Computed properties of Ti2FeAl3 (P63/mmc)

The starting structure is a calculated one from the Alexandria database (agm002251517).

The geometry is from PBEsol (our DFT code, 420 eV cutoff) under symmetry constraints. Single-point runs followed with rMS-RPBEl (VASP) and r2SCAN (VASP). Values from the machine-learned potential SevenNet-l3i5 follow a separate relaxation.

Computing times, on virtual CPUs of a shared AMD EPYC server
Method | k-points | One run
PBEsol (our DFT code) | 8×8×5 | 69 s on 1 CPU
rMS-RPBEl (VASP) | 8×8×5 | not given
r2SCAN (VASP) | 8×8×5 | not given
SevenNet-l3i5 | n/a | under 1 s on 1 CPU
PBEsol+DMFT (w2dynamics) | 8×8×4 | not given
One run is the wall time to compute the 12-atom cell from scratch, at fixed geometry with those k-points, plus any analysis of its bands, orbitals and charges, which differs between methods. DMFT's k-points and times are for primitive cells, which can have fewer atoms, and one run covers its bands and all the iterations of its loop.

rMS-RPBEl is a regularised meta-GGA “made simple”, meant for molecules on metals. The density of states is a broadened average over interpolated bands, and can be 20% or more from the value at the Fermi level itself. The spins were started parallel, and another order may lie lower. The k-mesh alone can make changes of about 3% in the density of states, so its trend here is hardly resolved.

data_Ti2FeAl3
_symmetry_space_group_name_H-M 'P63/mmc'
_symmetry_Int_Tables_number 194
_cell_length_a 5.04
_cell_length_b 5.04
_cell_length_c 7.91
_cell_angle_alpha 90
_cell_angle_beta 90
_cell_angle_gamma 120
loop_
_atom_site_label
_atom_site_fract_x
_atom_site_fract_y
_atom_site_fract_z
Al1 0.3324 0.1662 0.25
Ti1 0.3333 0.6667 0.056
Fe1 0 0 0

Property | Method and value
Formation energy (eV/atom) | PBEsol gives −0.373, SevenNet-l3i5 gives −0.418
Bulk modulus (GPa) | SevenNet-l3i5 gives 137
Density of states within 0.4 eV of E_F (states/eV per atom) | PBEsol gives 1.03, rMS-RPBEl gives 0.83, r2SCAN gives 0.76

The hybrid HSE06 in our DFT code has no result, as its electronic state failed the program's own checks.

At 0 K, SevenNet-l3i5 finds it unstable, with imaginary vibration in a supercell of 48 atoms (down to 28i cm⁻¹).